Relaxed structures: NaLiTaNbO6

One point defect at a time was put into NaLiTaNbO6: Na interstitial; Cu interstitial. The perfect cell has 30 atoms. Its lattice was held, and the atoms relaxed.

A neutral Na interstitial in NaLiTaNbO6 (C2), 30-atom cell, spin-polarized, relaxed in PBE (VASP):
31
Lattice="-4.8718 -1.6707 5.312 4.8718 -1.6707 5.312 0 6.0978 5.2589" pbc="T T T"
O 2.1 -0.604 4.139
O -1.915 -0.623 4.179
O 0.08 1.647 4.278
Nb -1.433 0.903 5.319
Ta 1.637 0.909 5.314
O 0.084 5.294 6.257
O 2.999 -0.116 6.449
O 0.08 0.166 6.355
O -2.885 -0.125 6.461
O -1.913 2.435 6.457
O 2.103 2.417 6.49
Na 1.27 -1.259 7.901
Li -1.81 3.964 7.945
Na 1.188 3.952 7.947
Li -1.978 -1.198 7.955
Li 2.894 1.35 7.991
Na -3.607 1.4 8.043
O 2.887 2.844 9.363
O -2.687 2.925 9.362
O -1.872 0.252 9.494
O 1.994 0.275 9.478
O 0.098 -2.666 9.58
O 0.086 2.615 9.636
Nb 3.407 4.346 10.546
Na 0.023 -0.763 10.626
Nb -1.47 1.905 10.644
Ta 1.644 1.862 10.625
Ta -3.224 4.364 10.592
O 0.104 1.136 11.68
O 2.186 3.319 11.827
O -1.98 3.404 11.853

A neutral Cu interstitial in NaLiTaNbO6 (C2), 30-atom cell, spin-polarized, relaxed in PBE (VASP):
31
Lattice="-4.8718 -1.6707 5.312 4.8718 -1.6707 5.312 0 6.0978 5.2589" pbc="T T T"
O -1.921 -0.68 4.135
O 2.191 -0.656 4.122
O 0.123 1.57 4.261
Nb -1.394 0.835 5.295
Ta 1.666 0.835 5.295
O 0.123 0.101 6.328
O 0.132 5.333 6.301
O -2.723 -0.255 6.5
O 2.959 -0.2 6.514
O 2.191 2.326 6.468
O -1.921 2.351 6.455
Na -3.588 1.241 7.941
Li 3.015 1.269 7.931
Li -1.837 3.884 7.924
Na 1.248 3.884 7.924
Li -1.857 -1.27 7.971
Na 1.283 -1.241 7.961
O -1.913 0.2 9.388
O 2.149 0.255 9.402
O 2.938 2.81 9.406
O -2.68 2.853 9.364
O 0.131 -2.772 9.486
O 0.132 2.435 9.547
Nb -1.45 1.735 10.505
Ta 1.707 1.75 10.557
Ta -3.165 4.348 10.604
Nb 3.422 4.362 10.656
O 0.131 1.101 11.728
O 2.191 3.245 11.796
O -1.933 3.287 11.754
Cu -0.13 2.214 13.236
